Relaxed structures: Ti3CuAl2

One point defect at a time was put into Ti3CuAl2: Al vacancy (site 1 of 3); Al vacancy (site 2 of 3); Al-on-Cu antisite. The perfect cell has 24 atoms. Its lattice was held, and the atoms relaxed.

A neutral Al vacancy (site 1 of 3) in Ti3CuAl2 (P2/m), 24-atom cell, relaxed in r2SCAN:
{"group": "C2/m", "cell": {"a": 9.695, "b": 11.038, "c": 8.355, "beta": 124.49}, "sites": [["Al", "2b", 0, 0.5, 0], ["Al", "4g", 0, 0.2522, 0], ["Al", "4i", 0.1636, 0.5, 0.6628], ["Al", "4i", 0.1684, 0, 0.6707], ["Cu", "8j", 0.1704, 0.2493, 0.669], ["Ti", "8j", 0.0834, 0.3714, 0.3356], ["Ti", "8j", 0.0846, 0.1254, 0.3351], ["Ti", "8j", 0.2484, 0.1258, 0.0034]]}

A neutral Al vacancy (site 1 of 3) in Ti3CuAl2 (P2/m), 24-atom cell, relaxed in PBEsol:
{"group": "C2/m", "cell": {"a": 9.656, "b": 10.941, "c": 8.338, "beta": 124.91}, "sites": [["Al", "2b", 0, 0.5, 0], ["Al", "4g", 0, 0.2507, 0], ["Al", "4i", 0.1652, 0.5, 0.6644], ["Al", "4i", 0.1687, 0, 0.6704], ["Cu", "8j", 0.1695, 0.2496, 0.6679], ["Ti", "8j", 0.0829, 0.3714, 0.3355], ["Ti", "8j", 0.0842, 0.1254, 0.3355], ["Ti", "8j", 0.2485, 0.1258, 0.0027]]}

A neutral Al vacancy (site 1 of 3) in Ti3CuAl2 (P2/m), 24-atom cell, relaxed in r2SCAN+D3(BJ)-ATM:
{"group": "C2/m", "cell": {"a": 9.66, "b": 10.978, "c": 8.327, "beta": 124.54}, "sites": [["Al", "2b", 0, 0.5, 0], ["Al", "4g", 0, 0.252, 0], ["Al", "4i", 0.1636, 0.5, 0.6629], ["Al", "4i", 0.1684, 0, 0.6706], ["Cu", "8j", 0.17, 0.2492, 0.6688], ["Ti", "8j", 0.0834, 0.3713, 0.3356], ["Ti", "8j", 0.0846, 0.1251, 0.3346], ["Ti", "8j", 0.2482, 0.1257, 0.0035]]}

A neutral Al vacancy (site 2 of 3) in Ti3CuAl2 (P2/m), 24-atom cell, relaxed in r2SCAN:
23
Lattice="-4.8464 -5.5191 -0.0926 -4.8464 5.5191 -0.0926 4.8623 0 -6.7943" pbc="T T T"
Ti -2.424 -1.411 -6.933
Ti -2.424 1.411 -6.933
Ti 2.398 -1.364 -6.794
Al 4.842 0 -6.789
Ti 2.398 1.364 -6.794
Cu -3.278 -2.619 -4.691
Al -3.254 0 -4.67
Cu -3.278 2.619 -4.691
Ti -0.884 -4.115 -4.56
Ti -0.81 -1.411 -4.599
Ti -0.81 1.411 -4.599
Ti -0.884 4.115 -4.56
Ti -3.939 -4.149 -2.447
Ti -3.969 -1.433 -2.397
Al -6.364 0 -2.351
Ti -3.969 1.433 -2.397
Ti -3.939 4.149 -2.447
Cu -1.549 -2.733 -2.28
Al -1.552 0 -2.305
Cu -1.549 2.733 -2.28
Al -4.878 -2.791 -0.126
Al -4.872 0 -0.115
Al -4.878 2.791 -0.126

A neutral Al vacancy (site 2 of 3) in Ti3CuAl2 (P2/m), 24-atom cell, relaxed in PBEsol:
23
Lattice="-4.8273 -5.4705 -0.0713 -4.8273 5.4705 -0.0713 4.8724 0 -6.7665" pbc="T T T"
Ti 2.42 -1.351 -6.752
Al 4.857 0 -6.764
Ti 2.42 1.351 -6.752
Cu -3.235 -2.604 -4.633
Ti -0.782 -1.4 -4.56
Al -3.22 0 -4.62
Ti -0.782 1.4 -4.56
Cu -3.235 2.604 -4.633
Ti -0.868 -4.079 -4.525
Ti -0.868 4.079 -4.525
Ti -3.913 -4.113 -2.421
Ti -3.948 -1.42 -2.362
Ti -3.948 1.42 -2.362
Ti -3.913 4.113 -2.421
Cu -1.545 -2.71 -2.27
Al -6.336 0 -2.311
Al -1.543 0 -2.283
Cu -1.545 2.71 -2.27
Al -4.855 -2.766 -0.102
Ti -7.254 -1.399 -0.107
Al -4.846 0 -0.082
Ti -7.254 1.399 -0.107
Al -4.855 2.766 -0.102

A neutral Al vacancy (site 2 of 3) in Ti3CuAl2 (P2/m), 24-atom cell, relaxed in r2SCAN+D3(BJ)-ATM:
23
Lattice="-4.8291 -5.4891 -0.0899 -4.8291 5.4891 -0.0899 4.8482 0 -6.7696" pbc="T T T"
Ti -2.412 -1.404 -6.904
Ti -2.412 1.404 -6.904
Ti 2.39 -1.353 -6.763
Al 4.829 0 -6.765
Ti 2.39 1.353 -6.763
Cu -3.263 -2.608 -4.67
Cu -3.263 2.608 -4.67
Ti -0.801 -1.401 -4.581
Al -3.24 0 -4.649
Ti -0.801 1.401 -4.581
Ti -0.882 -4.093 -4.541
Ti -0.882 4.093 -4.541
Ti -3.921 -4.13 -2.44
Ti -3.952 -1.427 -2.385
Ti -3.952 1.427 -2.385
Ti -3.921 4.13 -2.44
Cu -1.543 -2.716 -2.27
Al -6.339 0 -2.338
Al -1.547 0 -2.294
Cu -1.543 2.716 -2.27
Al -4.861 -2.777 -0.124
Al -4.855 0 -0.112
Al -4.861 2.777 -0.124

A neutral Al-on-Cu antisite in Ti3CuAl2 (P2/m), 24-atom cell, relaxed in r2SCAN:
24
Lattice="-4.8464 -5.5191 -0.0926 -4.8464 5.5191 -0.0926 4.8623 0 -6.7943" pbc="T T T"
Al 0.017 -5.51 -6.883
Al 0.017 -0.009 -6.883
Cu -3.255 -2.76 -4.678
Al -3.232 -0.045 -4.665
Ti -0.815 -4.116 -4.59
Ti -0.815 -1.403 -4.59
Al 1.615 0.045 -4.572
Ti -0.806 1.382 -4.594
Al -3.213 2.76 -4.624
Ti -0.806 4.137 -4.594
Ti -4.014 -4.108 -2.39
Ti -4.014 -1.412 -2.39
Al -6.446 -0.006 -2.411
Ti -4.027 1.369 -2.372
Ti -4.027 4.15 -2.372
Cu -1.58 -2.76 -2.297
Al -1.6 0.006 -2.318
Cu -1.603 2.76 -2.335
Al -4.863 -2.76 -0.116
Ti -7.27 -1.393 -0.149
Ti -7.268 1.385 -0.141
Ti -2.424 1.393 -0.057
Al -4.842 2.76 -0.095
Ti -2.422 -1.385 -0.048

A neutral Al-on-Cu antisite in Ti3CuAl2 (P2/m), 24-atom cell, relaxed in PBEsol:
24
Lattice="-4.8273 -5.4705 -0.0713 -4.8273 5.4705 -0.0713 4.8724 0 -6.7665" pbc="T T T"
Al 0.046 -5.462 -6.834
Al 0.046 -0.008 -6.834
Ti -0.79 -4.079 -4.555
Cu -3.214 -2.735 -4.621
Ti -0.79 -1.391 -4.555
Al -3.198 -0.053 -4.617
Ti -0.783 1.37 -4.557
Al -3.176 2.735 -4.57
Ti -0.783 4.101 -4.557
Al 1.63 0.053 -4.546
Ti -3.989 -4.071 -2.356
Ti -3.989 -1.4 -2.356
Al -6.412 -0.005 -2.367
Cu -1.571 -2.735 -2.284
Al -1.585 0.005 -2.296
Ti -4.002 1.357 -2.337
Cu -1.587 2.735 -2.312
Ti -4.002 4.113 -2.337
Al -4.848 -2.735 -0.1
Ti -7.242 -1.381 -0.118
Ti -7.24 1.374 -0.109
Al -4.823 2.735 -0.073
Ti -2.413 -1.374 -0.037
Ti -2.414 1.381 -0.047

A neutral Al-on-Cu antisite in Ti3CuAl2 (P2/m), 24-atom cell, relaxed in r2SCAN+D3(BJ)-ATM:
24
Lattice="-4.8291 -5.4891 -0.0899 -4.8291 5.4891 -0.0899 4.8482 0 -6.7696" pbc="T T T"
Al 0.021 -5.48 -6.855
Al 0.021 -0.009 -6.855
Cu -3.24 -2.745 -4.657
Ti -0.81 -4.094 -4.572
Ti -0.81 -1.395 -4.572
Al -3.218 -0.047 -4.645
Al 1.611 0.047 -4.555
Ti -0.801 1.374 -4.576
Al -3.199 2.745 -4.604
Ti -0.801 4.115 -4.576
Ti -3.999 -4.085 -2.379
Ti -3.999 -1.404 -2.379
Al -6.422 -0.006 -2.398
Ti -4.011 1.361 -2.36
Ti -4.011 4.128 -2.36
Cu -1.574 -2.745 -2.289
Al -1.593 0.006 -2.308
Cu -1.596 2.745 -2.325
Al -4.845 -2.745 -0.113
Ti -7.244 -1.386 -0.146
Ti -7.242 1.377 -0.136
Ti -2.415 1.386 -0.056
Al -4.825 2.745 -0.092
Ti -2.413 -1.377 -0.047
